Crystal record: Cu2CdO4 (I41/amd)

This crystal was built from Cu2ZnO4 (I41/amd) by replacing Zn by Cd.

How was it computed?
We optimised the atoms and lattice with plane-wave LDA in VASP, keeping the symmetry. For comparison we relaxed it with the machine-learned potential SevenNet-0.

Computing times, on virtual CPUs of a shared server
Method | k-points | One run
LDA (VASP) | 9×9×9 | 2.8 min on 6 CPUs
SevenNet-0 | n/a | under 1 s on 1 CPU
One run is the wall time to compute the 14-atom cell from scratch, at fixed geometry with those k-points, plus any analysis of its bands, orbitals and charges, which differs between methods.

In LDA, the conduction edge lies off the points of symmetry and was only roughly located, which at times puts the electron mass 10% or more off.

Where are the atoms?
The crystal is tetragonal (I41/amd). Its primitive cell in POSCAR format:
Cu2CdO4
1.0
-2.7145 2.7145 5.5064
2.7145 -2.7145 5.5064
2.7145 2.7145 -5.5064
O Cu Cd
8 4 2
Direct
0.1674 0.3894 0.778
0.6106 0.3886 0.778
0.6106 0.8326 0.222
0.5826 0.8606 0.722
0.1386 0.8606 0.278
0.1394 0.8614 0.722
0.6114 0.3894 0.222
0.1394 0.4174 0.278
0.375 0.625 0.25
0.875 0.625 0.25
0.375 0.125 0.75
0.375 0.625 0.75
0 0 0
0.75 0.25 0.5

Cd has 4 O at 2.15 Å; Cu has 4 O at 1.82 Å.

What is known of its stability?
At 0 K, SevenNet-0 finds no imaginary vibration at the zone centre.

What does the calculation predict?
Band gap (eV): LDA gives 0.33
Formation energy (eV/atom): LDA gives −0.885, SevenNet-0 gives −0.660
Volume per atom (Å³): LDA gives 11.59, SevenNet-0 gives 12.75
Bulk modulus (GPa): SevenNet-0 gives 49
Harmonic-mean electron mass (m_e): LDA gives 2.384
Harmonic-mean hole mass (m_e): LDA gives 1.61

In LDA the gap is indirect; the valence edge is mainly O p and Cu d; the conduction edge is mainly Cu d and O p. In GPAW, LDA gives a formation energy of −0.813 eV/atom.